Tetragonal FeCu4S4 from first principles

The starting structure is a calculated one from the Alexandria database (agm002182709).

The geometry is from r2SCAN (VASP, 500 eV cutoff) under symmetry constraints. Values from PBEsol (GPAW) and the machine-learned potential MACE-MPA-0 follow a separate relaxation.

Computing times, on virtual CPUs of a shared AMD EPYC server
Method | k-points | One run
r2SCAN (VASP) | 8×8×8 | not given
r2SCAN (GPAW) | 8×8×8 | 9.2 min on 8 CPUs
PBEsol (GPAW) | 8×8×8 | 2.9 min on 8 CPUs
rMS-RPBEl (VASP) | 8×8×8 | not given
HSE06 (VASP) | 4×4×4 | not given
MACE-MPA-0 | n/a | under 1 s on 1 CPU
PBEsol+DMFT (w2dynamics) | 8×8×8 | not given
One run is the wall time to compute the 9-atom cell from scratch, at fixed geometry with those k-points, plus any analysis of its bands, orbitals and charges, which differs between methods. DMFT's k-points and times are for primitive cells, which can have fewer atoms, and one run covers its bands and all the iterations of its loop.

r2SCAN tends to overstate a metal's moments. The formation energy's elemental references include the S8 molecule. The density of states is a broadened average over interpolated bands, and can be 20% or more from the value at the Fermi level itself. The spins were started parallel, and another order may lie lower.

data_FeCu4S4
_symmetry_space_group_name_H-M 'I-42m'
_symmetry_Int_Tables_number 121
_cell_length_a 5.332
_cell_length_b 5.332
_cell_length_c 10.526
_cell_angle_alpha 90
_cell_angle_beta 90
_cell_angle_gamma 90
loop_
_atom_site_label
_atom_site_fract_x
_atom_site_fract_y
_atom_site_fract_z
S1 0.2532 0.2532 0.3746
Fe1 0 0 0
Cu1 0 0.5 0
Cu2 0 0 0.2538

At 0 K, MACE-MPA-0 finds no imaginary vibration in a supercell of 72 atoms.

Property | r2SCAN | PBEsol | MACE-MPA-0
Formation energy (eV/atom) | −0.399 | −0.302 | −0.277
Spin moment per atom (μB) | 0.44 | 0.44 | n/a
Volume per atom (Å³) | 16.62 | 16.24 | 16.73
Bulk modulus (GPa) | n/a | n/a | 65
Density of states within 0.4 eV of E_F (states/eV per atom) | 0.36 | 0.40 | n/a

It has no band gap in r2SCAN, and the states at the Fermi level are mainly Cu d and S p. Dynamical mean-field theory (PBEsol+DMFT in w2dynamics; U = 9.4 eV and J = 0.98 eV on Cu d; U = 6.6 eV and J = 0.82 eV on Fe d; a static U of 3 eV on S p) describes the paramagnet at 600 K. Such results depend on U and J, and some true Mott insulators stay metals. The paramagnet is a bad metal, in which d electrons of Fe scatter too strongly to form quasiparticles, so it has no mass enhancement. It has unscreened d moments of up to 2.8 μB.